Relaxed structures: TaWMo

One point defect at a time was put into TaWMo: Ta vacancy; W vacancy; H interstitial. The perfect cell has 27 atoms. Its lattice was held, and the atoms relaxed.

A neutral Ta vacancy in TaWMo (I4mm), 27-atom cell, relaxed in r2SCAN:
{"group": "I4mm", "cell": {"a": 9.579, "c": 9.646}, "sites": [["Mo", "2a", 0, 0, 0.3286], ["Mo", "8c", 0.1646, 0.1646, 0.8306], ["Mo", "8d", 0, 0.3324, 0.3287], ["Ta", "8c", 0.1683, 0.1683, 0.499], ["Ta", "8d", 0, 0.3345, 0.999], ["W", "2a", 0, 0, 0.6723], ["W", "8c", 0.1641, 0.1641, 0.1704], ["W", "8d", 0, 0.3323, 0.6723]]}

A neutral Ta vacancy in TaWMo (I4mm), 27-atom cell, relaxed in PBEsol:
{"group": "I4mm", "cell": {"a": 9.527, "c": 9.582}, "sites": [["Mo", "2a", 0, 0, 0.3293], ["Mo", "8c", 0.1652, 0.1652, 0.8304], ["Mo", "8d", 0, 0.3325, 0.3291], ["Ta", "8c", 0.1681, 0.1681, 0.499], ["Ta", "8d", 0, 0.3339, 0.999], ["W", "2a", 0, 0, 0.672], ["W", "8c", 0.1647, 0.1647, 0.1706], ["W", "8d", 0, 0.3325, 0.6719]]}

A neutral W vacancy in TaWMo (I4mm), 27-atom cell, relaxed in r2SCAN:
{"group": "I4mm", "cell": {"a": 9.579, "c": 9.646}, "sites": [["Mo", "2a", 0, 0, 0.3238], ["Mo", "8c", 0.165, 0.165, 0.8262], ["Mo", "8d", 0, 0.3315, 0.3311], ["Ta", "2a", 0, 0, 0.9975], ["Ta", "8c", 0.1618, 0.1618, 0.5038], ["Ta", "8d", 0, 0.3318, 0.9975], ["W", "8c", 0.1678, 0.1678, 0.1709], ["W", "8d", 0, 0.3358, 0.6724]]}

A neutral W vacancy in TaWMo (I4mm), 27-atom cell, relaxed in PBEsol:
{"group": "I4mm", "cell": {"a": 9.527, "c": 9.582}, "sites": [["Mo", "2a", 0, 0, 0.3239], ["Mo", "8c", 0.1652, 0.1652, 0.8268], ["Mo", "8d", 0, 0.3316, 0.3313], ["Ta", "2a", 0, 0, 0.9966], ["Ta", "8c", 0.1619, 0.1619, 0.5036], ["Ta", "8d", 0, 0.3319, 0.9976], ["W", "8c", 0.1677, 0.1677, 0.1706], ["W", "8d", 0, 0.3358, 0.6722]]}

A neutral H interstitial in TaWMo (I4mm), 27-atom cell, relaxed in r2SCAN:
28
Lattice="-4.7894 -4.7894 -4.8232 -4.7894 4.7894 4.8232 -4.7894 4.7894 -4.8232" pbc="T T T"
W -7.979 -1.59 -7.996
W -11.176 1.599 -7.992
W -7.982 1.599 -7.992
Mo -9.579 0.006 -6.472
Ta -7.938 -1.564 -4.831
Ta -11.175 1.603 -4.833
Ta -7.983 1.603 -4.833
Ta -11.186 4.779 -4.833
Ta -7.972 4.779 -4.833
W -9.579 0.011 -3.164
W -6.386 0.004 -3.173
W -3.193 0.004 -3.173
W -9.579 3.195 -3.168
W -6.389 3.2 -3.173
W -9.579 6.371 -3.123
Mo -4.789 1.584 -1.689
Mo -7.98 -1.59 -1.642
Mo -4.789 -1.593 -1.646
Mo -11.177 1.6 -1.645
Mo -7.981 1.6 -1.645
Mo -11.175 4.793 -1.641
Mo -7.982 4.793 -1.641
Ta -9.579 0.004 -0.01
H -4.789 2.235 0.003
Ta -9.579 3.195 -0.01
Ta -6.43 3.225 -0.008
Ta -9.579 6.392 -0.008
Mo -6.388 3.199 3.181

A neutral H interstitial in TaWMo (I4mm), 27-atom cell, relaxed in PBEsol:
28
Lattice="-4.7636 -4.7636 -4.7912 -4.7636 4.7636 4.7912 -4.7636 4.7636 -4.7912" pbc="T T T"
W -7.936 -1.58 -7.946
W -11.115 1.59 -7.941
W -7.939 1.59 -7.941
Mo -9.527 0.005 -6.426
Ta -7.894 -1.556 -4.8
Ta -11.114 1.594 -4.802
Ta -7.94 1.594 -4.802
W -6.352 0.003 -3.154
W -3.175 0.003 -3.154
W -6.355 3.183 -3.154
W -9.527 0.009 -3.145
W -9.527 3.179 -3.149
W -9.527 6.335 -3.099
Mo -4.764 1.573 -1.68
Mo -7.937 -1.581 -1.628
Mo -4.764 -1.584 -1.632
Mo -11.117 1.591 -1.632
Mo -7.938 1.591 -1.632
Mo -11.115 4.767 -1.627
Mo -7.939 4.767 -1.627
Ta -9.527 0.005 -0.011
Ta -6.36 -0.008 -0.01
Ta -3.167 -0.008 -0.01
H -4.764 2.22 0
Ta -9.527 3.178 -0.01
Ta -6.396 3.208 -0.009
Ta -9.527 6.358 -0.008
Mo -6.354 3.182 3.164
